Relaxed structures: Ge2HfSiN4O2

A uniaxial stress strained Ge2HfSiN4O2 along [010]. Positive strain is tensile. Indices refer to the conventional cell of the ordered crystal (P1). The atoms and the rest of the lattice relaxed, so that the only stress is the imposed one.

Ge2HfSiN4O2 (P1), relaxed in PBE (VASP):
10
Lattice="-2.6635 0.01 5.0691 5.7124 -0.0003 0.0018 0.1254 5.2191 0.01" pbc="T T T"
Si 3.754 1.388 0.174
N 3.568 3.081 0.61
O 0.778 3.575 0.972
N 4.334 0.582 1.588
Ge 4.877 4.022 1.591
N -1.031 3.383 3.32
Hf -1.716 1.474 3.399
O 2.171 1.225 4.026
N -0.41 0.661 4.751
Ge -0.518 4.068 4.97

Ge2HfSiN4O2 (P1), -1% uniaxial strain along [010], relaxed in PBE (VASP):
10
Lattice="-2.6464 0.0173 5.0949 5.6552 -0.0011 -0.009 0.1234 5.2283 0.0168" pbc="T T T"
Si 3.717 1.391 0.17
N 3.538 3.084 0.606
O 0.782 3.581 1
N 4.295 0.584 1.584
Ge 4.826 4.031 1.601
N -1.035 3.398 3.342
Hf -1.706 1.483 3.402
O 2.134 1.231 4.034
N -0.426 0.668 4.772
Ge -0.527 4.082 4.994

Ge2HfSiN4O2 (P1), +1% uniaxial strain along [010], relaxed in PBE (VASP):
10
Lattice="-2.6811 0.0029 5.0424 5.7694 0.0001 0.0123 0.127 5.2096 0.0031" pbc="T T T"
Si 3.79 1.385 0.176
N 3.6 3.078 0.612
O 0.776 3.569 0.946
N 4.373 0.58 1.592
Ge 4.927 4.012 1.58
N -1.028 3.368 3.297
Hf -1.727 1.466 3.395
O 2.206 1.218 4.015
N -0.395 0.655 4.729
Ge -0.51 4.053 4.946

Ge2HfSiN4O2 (P1), +2% uniaxial strain along [010], relaxed in PBE (VASP):
10
Lattice="-2.6997 -0.0023 5.0138 5.8265 -0.0005 0.0217 0.1277 5.2 -0.0022" pbc="T T T"
Si 3.826 1.38 0.176
N 3.632 3.074 0.612
O 0.776 3.564 0.928
N 4.412 0.577 1.593
Ge 4.978 4.001 1.569
N -1.028 3.354 3.274
Hf -1.74 1.458 3.389
O 2.238 1.213 3.998
N -0.383 0.649 4.705
Ge -0.504 4.039 4.923

Ge2HfSiN4O2 (P1), +2% uniaxial strain along [010], other dimensions held, relaxed in PBE (VASP):
10
Lattice="-2.7168 0.0101 5.0692 5.8265 -0.0004 0.0017 0.1279 5.2191 0.0101" pbc="T T T"
Si 3.828 1.385 0.176
N 3.622 3.079 0.621
O 0.762 3.606 0.921
N 4.385 0.574 1.603
Ge 4.968 4.019 1.58
N -1.025 3.365 3.311
Hf -1.751 1.47 3.421
O 2.244 1.24 4.069
N -0.388 0.657 4.729
Ge -0.523 4.064 4.969
